Relaxed structures: B8N3P4As

One point defect at a time was put into B8N3P4As: B vacancy (site 2 of 6); B-on-As antisite. The perfect cell has 64 atoms. Its lattice was held, and the atoms relaxed.

B8N3P4As (Pmm2), relaxed in r2SCAN+SOC:
{"group": "Pmm2", "cell": {"a": 3.018, "b": 6.033, "c": 8.453}, "sites": [["As", "1c", 0.5, 0, 0.1118], ["B", "1a", 0, 0, 0.4965], ["B", "1a", 0, 0, 0.9694], ["B", "1b", 0, 0.5, 0.5139], ["B", "1b", 0, 0.5, 0.9952], ["B", "2h", 0.5, 0.2546, 0.782], ["B", "2h", 0.5, 0.2917, 0.2275], ["N", "1d", 0.5, 0.5, 0.1066], ["N", "2g", 0, 0.2574, 0.8842], ["P", "1c", 0.5, 0, 0.6392], ["P", "1d", 0.5, 0.5, 0.645], ["P", "2g", 0, 0.2655, 0.3674]]}

A neutral B vacancy (site 2 of 6) in B8N3P4As (Pmm2), 64-atom cell, relaxed in r2SCAN (doubtful: the result may have an error that comes from the set-up or the analysis):
63
Lattice="-6.0362 6.0329 0 -6.0362 -6.0329 0 6.0362 0 8.4528" pbc="T T T"
N -4.527 -2.864 0.672
N -7.542 -3.02 0.919
N -7.548 3.013 0.919
N -4.527 2.991 0.901
As -7.578 0.001 0.968
As -4.527 0.005 0.97
As -1.476 0.001 0.968
As -10.563 0.058 1.095
B -4.527 -1.818 1.833
B -7.552 -1.775 1.922
B -1.502 -1.775 1.922
B -7.673 1.774 1.909
B -4.527 1.763 1.921
B -1.382 1.774 1.909
B -4.527 4.252 1.888
P -6.022 -1.637 3.088
P -3.033 -1.637 3.088
P 0.012 -1.612 3.115
P -6.097 1.596 3.121
P -2.958 1.596 3.121
P -3.03 4.421 3.115
P -3.263 -4.459 3.157
P 0.245 1.574 3.157
B -6.039 -0.022 4.173
B -3.015 -0.022 4.173
B 0.023 -0.013 4.216
B 2.995 -0.013 4.216
B -3.038 -3.027 4.367
B -0.01 -3.022 4.354
B -3.008 3.011 4.354
B 0.02 3.006 4.367
P -7.54 -0.001 5.385
P -4.527 -0.012 5.377
P -1.515 -0.001 5.385
P 1.509 -0.014 5.428
P -4.527 -2.997 5.497
P -1.516 -3.017 5.465
P -4.527 3.013 5.456
P -1.503 3.016 5.465
B -1.469 -4.506 6.61
B -4.527 -1.521 6.642
B -1.503 -1.516 6.609
B 1.509 -1.517 6.603
B -4.527 1.513 6.591
B -1.549 1.527 6.61
B 1.509 1.532 6.627
B -1.515 4.517 6.609
N -0.028 -1.493 7.443
N 3.046 -1.493 7.443
N 0.032 -4.511 7.452
N -3.033 -1.536 7.487
N -3.05 1.521 7.452
N -0.012 1.546 7.487
N 3.031 1.546 7.487
N 0.015 4.497 7.487
B -5.984 -0.002 8.193
B -3.071 -0.002 8.193
B -0.014 0.011 8.18
B 3.032 0.011 8.18
B -3.008 -3.035 8.431
B 0.143 -2.987 8.391
B 2.875 -2.987 8.391
B -0.01 2.998 8.431

A neutral B vacancy (site 2 of 6) in B8N3P4As (Pmm2), 64-atom cell, relaxed in PBEsol (doubtful: the result may have an error that comes from the set-up or the analysis):
63
Lattice="-6.0036 6.0089 0 -6.0036 -6.0089 0 6.0036 0 8.4296" pbc="T T T"
N -4.503 -2.869 0.669
N -7.483 -3.01 0.895
N -7.526 2.999 0.895
N -4.503 2.982 0.877
As -7.538 0.001 0.977
As -4.503 0 0.981
As -1.467 0.001 0.977
As -10.506 0.079 1.117
B -4.503 -1.836 1.825
B -7.506 -1.781 1.907
B -1.499 -1.781 1.907
B -7.641 1.777 1.902
B -4.503 1.77 1.908
B -1.364 1.777 1.902
B -4.503 4.226 1.869
P -3.252 -4.434 3.136
P -5.987 -1.634 3.08
P -3.018 -1.634 3.08
P 0.012 -1.61 3.099
P -6.066 1.598 3.106
P -2.939 1.598 3.106
P 0.25 1.575 3.136
P -3.014 4.399 3.099
B -6.005 -0.018 4.153
B -3 -0.018 4.153
B 0.021 -0.011 4.193
B -3.023 5.998 4.193
B -0.009 -3.008 4.348
B -2.992 3.001 4.348
B -3.019 -3.017 4.359
B 0.017 2.992 4.359
P -7.499 0.002 5.366
P -4.503 -0.008 5.362
P -1.506 0.002 5.366
P 1.501 -0.014 5.41
P -4.503 -2.985 5.486
P -1.507 -3.003 5.458
P -4.503 3.005 5.451
P -1.495 3.006 5.458
B -1.468 -4.491 6.607
B -4.503 -1.51 6.635
B -1.498 -1.503 6.604
B 1.501 -1.507 6.607
B -4.503 1.507 6.59
B -1.534 1.518 6.607
B 1.501 1.523 6.621
B -1.503 4.506 6.604
N 0.028 -4.496 7.438
N -0.029 -1.479 7.425
N 3.031 -1.479 7.425
N -3.03 1.513 7.438
N -3.016 -1.526 7.468
N -0.013 1.54 7.467
N 3.014 1.54 7.467
N 0.015 4.483 7.468
B -0.014 0.01 8.149
B 3.016 0.01 8.149
B -5.947 -0.005 8.162
B -3.058 -0.005 8.162
B -2.994 -3.021 8.398
B 0.121 -2.994 8.377
B 2.881 -2.994 8.377
B -0.008 2.988 8.398

A neutral B vacancy (site 2 of 6) in B8N3P4As (Pmm2), 64-atom cell, relaxed in r2SCAN+SOC (doubtful: the result may have an error that comes from the set-up or the analysis):
63
Lattice="-6.0362 6.0329 0 -6.0362 -6.0329 0 6.0362 0 8.4528" pbc="T T T"
N -4.527 -2.863 0.666
N -7.564 -3.02 0.922
N -7.527 3.013 0.922
N -4.527 2.991 0.905
As -7.578 0.001 0.968
As -4.527 0.005 0.971
As -1.476 0.001 0.968
As -10.563 0.06 1.096
B -4.527 -1.819 1.831
B -7.558 -1.775 1.922
B -1.496 -1.775 1.922
B -7.666 1.774 1.908
B -4.527 1.763 1.924
B -1.389 1.774 1.908
B -4.527 4.253 1.89
P -6.023 -1.639 3.085
P -3.032 -1.639 3.085
P 0.013 -1.61 3.118
P -6.096 1.595 3.123
P -2.959 1.595 3.123
P -3.031 4.423 3.118
P -3.262 -4.458 3.155
P 0.244 1.575 3.155
B -6.039 -0.024 4.172
B -3.015 -0.024 4.172
B 0.023 -0.012 4.217
B 2.995 -0.012 4.217
B -3.039 -3.027 4.366
B -0.011 -3.022 4.354
B -3.007 3.011 4.354
B 0.021 3.006 4.366
P -7.539 -0.001 5.386
P -4.527 -0.013 5.376
P -1.515 -0.001 5.386
P 1.509 -0.012 5.429
P -4.527 -2.997 5.498
P -1.518 -3.017 5.465
P -4.527 3.014 5.454
P -1.5 3.016 5.465
B -1.47 -4.506 6.611
B -4.527 -1.52 6.643
B -1.508 -1.516 6.61
B 1.509 -1.517 6.601
B -4.527 1.513 6.588
B -1.548 1.527 6.611
B 1.509 1.532 6.63
B -1.51 4.517 6.61
N -0.028 -1.498 7.443
N 3.046 -1.498 7.443
N 0.033 -4.507 7.451
N -3.034 -1.531 7.487
N -3.051 1.526 7.451
N -0.012 1.543 7.488
N 3.03 1.543 7.488
N 0.015 4.502 7.487
B -5.983 -0.002 8.192
B -3.071 -0.002 8.192
B -0.014 0.011 8.181
B 3.032 0.011 8.181
B 0.153 -2.984 8.375
B 2.865 -2.984 8.375
B -0.013 2.996 8.442
B 3.031 2.996 8.442

A neutral B-on-As antisite in B8N3P4As (Pmm2), 64-atom cell, relaxed in r2SCAN:
{"group": "Fmm2", "cell": {"a": 12.066, "b": 12.072, "c": 16.906}, "sites": [["As", "4a", 0, 0, 0.6821], ["As", "8c", 0, 0.2406, 0.1819], ["B", "4a", 0, 0, 0.1889], ["B", "8c", 0, 0.1042, 0.1125], ["B", "8c", 0, 0.1246, 0.8725], ["B", "8c", 0, 0.126, 0.3733], ["B", "8c", 0, 0.1286, 0.6087], ["B", "8d", 0.1259, 0, 0.5154], ["B", "8d", 0.1279, 0, 0.016], ["B", "8d", 0.1303, 0, 0.2333], ["B", "8d", 0.1488, 0, 0.7382], ["B", "16e", 0.1262, 0.2491, 0.0165], ["B", "16e", 0.146, 0.249, 0.2384], ["B", "16e", 0.2475, 0.1217, 0.1233], ["B", "16e", 0.2487, 0.1249, 0.3815], ["N", "8b", 0.25, 0.25, 0.1785], ["N", "8d", 0.2473, 0, 0.1773], ["N", "16e", 0.1265, 0.126, 0.567], ["N", "16e", 0.1275, 0.12, 0.0685], ["P", "4a", 0, 0, 0.4437], ["P", "4a", 0, 0, 0.944], ["P", "8b", 0.25, 0.25, 0.4481], ["P", "8c", 0, 0.2489, 0.9446], ["P", "8d", 0.2496, 0, 0.4474], ["P", "16e", 0.131, 0.1229, 0.308], ["P", "16e", 0.1333, 0.1254, 0.8085]]}

A neutral B-on-As antisite in B8N3P4As (Pmm2), 64-atom cell, relaxed in PBEsol:
{"group": "Fmm2", "cell": {"a": 12.007, "b": 12.018, "c": 16.859}, "sites": [["As", "4a", 0, 0, 0.5672], ["As", "8d", 0.2402, 0, 0.0678], ["B", "4a", 0, 0, 0.0613], ["B", "8c", 0, 0.1259, 0.7334], ["B", "8c", 0, 0.1277, 0.2333], ["B", "8c", 0, 0.1315, 0.0179], ["B", "8c", 0, 0.1499, 0.5122], ["B", "8d", 0.1033, 0, 0.1379], ["B", "8d", 0.1246, 0, 0.3778], ["B", "8d", 0.126, 0, 0.877], ["B", "8d", 0.1287, 0, 0.6415], ["B", "16e", 0.1223, 0.2481, 0.127], ["B", "16e", 0.1249, 0.2485, 0.8682], ["B", "16e", 0.2481, 0.1261, 0.2325], ["B", "16e", 0.2489, 0.1469, 0.0122], ["N", "8b", 0.25, 0.25, 0.0726], ["N", "8c", 0, 0.2471, 0.0733], ["N", "16e", 0.1205, 0.1275, 0.1815], ["N", "16e", 0.1259, 0.1268, 0.6826], ["P", "4a", 0, 0, 0.306], ["P", "4a", 0, 0, 0.806], ["P", "8b", 0.25, 0.25, 0.3014], ["P", "8c", 0, 0.2494, 0.8023], ["P", "8d", 0.2489, 0, 0.3053], ["P", "16e", 0.1225, 0.1312, 0.9424], ["P", "16e", 0.1255, 0.1336, 0.4416]]}

A neutral B-on-As antisite in B8N3P4As (Pmm2), 64-atom cell, relaxed in r2SCAN+SOC:
{"group": "Fmm2", "cell": {"a": 12.066, "b": 12.072, "c": 16.906}, "sites": [["As", "4a", 0, 0, 0.6821], ["As", "8c", 0, 0.2406, 0.1819], ["B", "4a", 0, 0, 0.1889], ["B", "8c", 0, 0.1042, 0.1125], ["B", "8c", 0, 0.1246, 0.8725], ["B", "8c", 0, 0.126, 0.3732], ["B", "8c", 0, 0.1286, 0.6087], ["B", "8d", 0.1259, 0, 0.5154], ["B", "8d", 0.1279, 0, 0.016], ["B", "8d", 0.1303, 0, 0.2333], ["B", "8d", 0.1488, 0, 0.7381], ["B", "16e", 0.1262, 0.2493, 0.0165], ["B", "16e", 0.146, 0.249, 0.2384], ["B", "16e", 0.2474, 0.1217, 0.1233], ["B", "16e", 0.2488, 0.1249, 0.3815], ["N", "8b", 0.25, 0.25, 0.1785], ["N", "8d", 0.2472, 0, 0.1773], ["N", "16e", 0.1265, 0.126, 0.5669], ["N", "16e", 0.1275, 0.12, 0.0685], ["P", "4a", 0, 0, 0.4437], ["P", "4a", 0, 0, 0.944], ["P", "8b", 0.25, 0.25, 0.4481], ["P", "8c", 0, 0.2489, 0.9446], ["P", "8d", 0.2496, 0, 0.4474], ["P", "16e", 0.131, 0.1229, 0.308], ["P", "16e", 0.1333, 0.1254, 0.8085]]}
